Crystal record: GdCu3In3 (Pmmn)

The starting structure is that of EuAu3In3 (Pmmn), with Eu replaced by Gd, and Au replaced by Cu.

Method
VASP relaxed the atoms and the lattice in PBE+U, with PBE PAW potentials (Cu, In_d, Gd), a 520 eV cutoff, Gaussian smearing of 0.1 eV, U = 6 eV on Gd f and 6×4×2 k-points along the computed cell's own vectors. The spins are collinear and spin–orbit coupling is left out, so no moment has an orbital part. An atom's moment is the part within a sphere round it, so the atoms' moments needn't add up to the cell's. In a test, a search of spin orders like the one below ended with antiparallel spins for three in four known antiferromagnets, and with parallel ones for seven in eight ferromagnets.

Computing times, on virtual CPUs of a shared server
Method | k-points | Work | Runs | Total CPU time
PBE+U (VASP) | 6×4×2 | 1 cell of 28 atoms, relaxed | 9 | 73 h
A total includes any relaxation, mostly from another method's geometry, and further runs for band edges, spin states, other properties or references, whose cells and meshes can differ.

The PBE+U formation energy is against the pure elements, each relaxed by the same method, and has no fitted corrections. In a test on known compounds, such values lay typically 0.05 eV per atom from measured enthalpies, and over 0.18 in one case of ten. It doesn't show whether the crystal is stable against other compounds.

Structure
The crystal is orthorhombic (Pmmn). Its 28-atom cell in JSON:
{"lattice_angstrom": [[4.3558, 0.0, 0.0], [0.0, 7.3226, 0.0], [0.0, 0.0, 17.4381]], "species": ["Cu", "Cu", "Cu", "Cu", "Cu", "Cu", "Cu", "Cu", "Cu", "Cu", "Cu", "Cu", "In", "In", "In", "In", "In", "In", "In", "In", "In", "In", "In", "In", "Gd", "Gd", "Gd", "Gd"], "fractional": [[0.0, 0.719, 0.0367], [0.5, 0.5, 0.2211], [0.0, 0.281, 0.0367], [0.5, 0.781, 0.4633], [0.0, 0.0, 0.2789], [0.5, 0.219, 0.4633], [0.0, 0.719, 0.5367], [0.5, 0.5, 0.7211], [0.0, 0.281, 0.5367], [0.5, 0.781, 0.9633], [0.0, 0.0, 0.7789], [0.5, 0.219, 0.9633], [0.5, 0.5, 0.0607], [0.0, 0.2929, 0.1881], [0.0, 0.7071, 0.1881], [0.5, 0.7929, 0.3119], [0.0, 0.0, 0.4393], [0.5, 0.2071, 0.3119], [0.5, 0.5, 0.5607], [0.0, 0.2929, 0.6881], [0.0, 0.7071, 0.6881], [0.5, 0.7929, 0.8119], [0.0, 0.0, 0.9393], [0.5, 0.2071, 0.8119], [0.0, 0.5, 0.387], [0.5, 0.0, 0.113], [0.0, 0.5, 0.887], [0.5, 0.0, 0.613]]}

Spin moments in μB, in the same order of atoms:
PBE+U: 0.00 0.00 0.00 0.00 0.00 0.00 0.00 0.00 0.00 0.00 0.00 0.00 0.01 0.00 0.00 0.00 −0.01 0.00 −0.01 0.00 0.00 0.00 0.01 0.00 6.94 −6.94 −6.94 6.94

Results
Property | Method and value
Net spin moment of the 28-atom cell | PBE+U gives 0.00 μB
Formation energy | PBE+U gives −0.186 eV/atom
Volume | PBE+U gives 19.86 Å³ per atom

In PBE+U the state given has antiparallel spins that cancel, and no gap or one of under 0.1 eV. Its spins started with sizes of 7 μB on Gd. The cell was doubled to hold this order. The crystal was first relaxed from a start with parallel spins, and two other patterns of signs were then tried at that geometry. The lower lay 3 meV per atom of Gd below the first state, so it was relaxed in its turn and is the one given. The first had parallel spins, with a net moment of 28.88 μB for this cell. So small a difference leaves the true order open. The relaxation kept the symmetry of the atoms and their starting spins. Any distortions of under 0.02 Å were then averaged out.